Orthorhombic GaVO4 from first principles

The starting structure is that of GeO2 (P4_2/mnm), with Ge replaced by equal parts of Ga and V in one ordered arrangement.

We optimised the atoms and lattice with plane-wave PBEsol in VASP, keeping the symmetry. We then ran MS2 (VASP) and RPBE (Quantum ESPRESSO) on the result. For comparison we relaxed it with the machine-learned potential PET-OMat-S.

Computing times, on virtual CPUs of a shared server
Method | k-points | One run
PBEsol (VASP) | 8×8×13 | not given
RPBE (Quantum ESPRESSO) | 8×8×13 | 3.7 min on 2 CPUs
MS2 (VASP) | 8×8×13 | not given
PET-OMat-S | n/a | under 1 s on 1 CPU
One run is the wall time to compute the 6-atom cell from scratch, at fixed geometry with those k-points, plus any analysis of its bands, orbitals and charges, which differs between methods.

A machine-learned potential finds that this structure, once disturbed, distorts and gains at least 33 meV per atom.

The crystal is orthorhombic (Cmmm). Its primitive cell in extended XYZ format, in Å:
6
Lattice="3.2932 -3.1442 0 3.2932 3.1442 0 0 0 2.8541" pbc="T T T"
O 3.293 1.289 0
O 5.36 0 1.427
O 3.293 -1.289 0
O 1.226 0 1.427
V 0 0 0
Ga 3.293 0 1.427

V has 6 O at 1.86 to 1.88 Å; Ga has 6 O at 1.92 to 2.07 Å.

Property | Method and value
Band gap (eV) | PBEsol gives 0.40, MS2 gives 0.71, RPBE gives 0.51
Formation energy (eV/atom) | PBEsol gives −2.129
Volume per atom (Å³) | PBEsol gives 9.85, PET-OMat-S gives 10.33
Bulk modulus (GPa) | PET-OMat-S gives 174
Harmonic-mean electron mass (m_e) | PBEsol gives 0.724
Harmonic-mean hole mass (m_e) | PBEsol gives 1.78

In PBEsol the gap is direct; the valence edge is mainly O p; the conduction edge is mainly V d.

At 0 K, PET-OMat-S finds it unstable, with imaginary vibration at the zone centre (down to 306i cm⁻¹).